Relaxed structures: In2Ga2PAs3

In In2Ga2PAs3, every P atom was replaced by N or Sb. Each began in the structure of In2Ga2PAs3, and the atoms and the lattice relaxed within its symmetry.

In2Ga2PAs3 (R3m), relaxed in optB88-vdW (SIESTA):
{"group": "R3m", "cell": {"a": 4.205, "c": 41.295}, "sites": [["As", "3a", 0, 0, 0.2463], ["As", "3a", 0, 0, 0.5], ["As", "3a", 0, 0, 0.7533], ["Ga", "3a", 0, 0, 0.1858], ["Ga", "3a", 0, 0, 0.4392], ["In", "3a", 0, 0, 0.6882], ["In", "3a", 0, 0, 0.9372], ["P", "3a", 0, 0, 0]]}

In2Ga2NAs3 (R3m), relaxed in PBE (VASP):
{"group": "R3m", "cell": {"a": 4.013, "c": 39.751}, "sites": [["As", "3a", 0, 0, 0.2498], ["As", "3a", 0, 0, 0.4996], ["As", "3a", 0, 0, 0.7489], ["Ga", "3a", 0, 0, 0.1877], ["Ga", "3a", 0, 0, 0.4369], ["In", "3a", 0, 0, 0.6811], ["In", "3a", 0, 0, 0.9455], ["N", "3a", 0, 0, 0.0004]]}

In2Ga2SbAs3 (R3m), relaxed in r2SCAN (our DFT code):
{"group": "R3m", "cell": {"a": 4.241, "c": 41.896}, "sites": [["As", "3a", 0, 0, 0.2428], ["As", "3a", 0, 0, 0.5001], ["As", "3a", 0, 0, 0.757], ["Ga", "3a", 0, 0, 0.1842], ["Ga", "3a", 0, 0, 0.4413], ["In", "3a", 0, 0, 0.6943], ["In", "3a", 0, 0, 0.9316], ["Sb", "3a", 0, 0, 0.9988]]}

In2Ga2SbAs3 (R3m), relaxed in PBE (VASP):
{"group": "R3m", "cell": {"a": 4.3, "c": 42.45}, "sites": [["As", "3a", 0, 0, 0.2431], ["As", "3a", 0, 0, 0.4999], ["As", "3a", 0, 0, 0.757], ["Ga", "3a", 0, 0, 0.5589], ["Ga", "3a", 0, 0, 0.8158], ["In", "3a", 0, 0, 0.0683], ["In", "3a", 0, 0, 0.3058], ["Sb", "3a", 0, 0, 0.0012]]}

In2Ga2SbAs3 (R3m), relaxed in optB88-vdW (SIESTA):
{"group": "R3m", "cell": {"a": 4.322, "c": 42.647}, "sites": [["As", "3a", 0, 0, 0.2431], ["As", "3a", 0, 0, 0.5001], ["As", "3a", 0, 0, 0.7568], ["Ga", "3a", 0, 0, 0.1842], ["Ga", "3a", 0, 0, 0.441], ["In", "3a", 0, 0, 0.6941], ["In", "3a", 0, 0, 0.9318], ["Sb", "3a", 0, 0, 0.9989]]}
